Ni9AuBi2 (P4/mmm)

Ni9AuBi2 was built from Ni9InSn2 (P4/mmm) by replacing In by Au, then replacing Sn by Bi.

Structure relaxed by r2SCAN in the program VASP. Also run on that structure: TM (VASP). Relaxed separately: PBEsol (VASP) and the machine-learned potential SevenNet-l3i5.

Computing times, on virtual CPUs of a shared Intel Xeon server
Method | k-points | One run
r2SCAN (VASP) | 9×9×3 | 7.4 min on 16 CPUs
PBEsol (VASP) | 9×9×3 | 2.4 min on 8 CPUs
TM (VASP) | 9×9×3 | 10 min on 8 CPUs
SevenNet-l3i5 | n/a | 1.7 s on 1 CPU
One run is the wall time to compute the 12-atom cell from scratch, at fixed geometry with those k-points, plus any analysis of its bands, orbitals and charges, which differs between methods.

r2SCAN tends to overstate a metal's moments. TM is Tao and Mo's meta-GGA, which comes from an expansion of the density matrix. The density of states is a broadened average over interpolated bands, and can be 20% or more from the value at the Fermi level itself. The spins were started parallel, and another order may lie lower.

Tetragonal, P4/mmm (No. 123), with a = 3.751 Å, c = 11.254 Å
Ni 1a (0, 0, 0), 2e (0, 1/2, 1/2), 2g (0, 0, 0.3373), 4i (0, 1/2, 0.1588)
Au 1c (1/2, 1/2, 0)
Bi 2h (1/2, 1/2, 0.3258)

Property | r2SCAN | PBEsol | SevenNet-l3i5 | TM
Formation energy (eV/atom) | 0.175 | 0.098 | 0.135 | n/a
Spin moment per atom (μB) | 0.13 | 0.07 | n/a | 0.11
Volume per atom (Å³) | 13.19 | 12.95 | 13.52 | n/a
Bulk modulus (GPa) | n/a | n/a | 159 | n/a
Density of states within 0.4 eV of E_F (states/eV per atom) | 0.88 | 1.21 | n/a | 1.04

It has no band gap in r2SCAN, and the states at the Fermi level are mainly Ni d.

At 0 K, SevenNet-l3i5 finds no imaginary vibration in a supercell of 48 atoms. In r2SCAN it is unstable against its elements.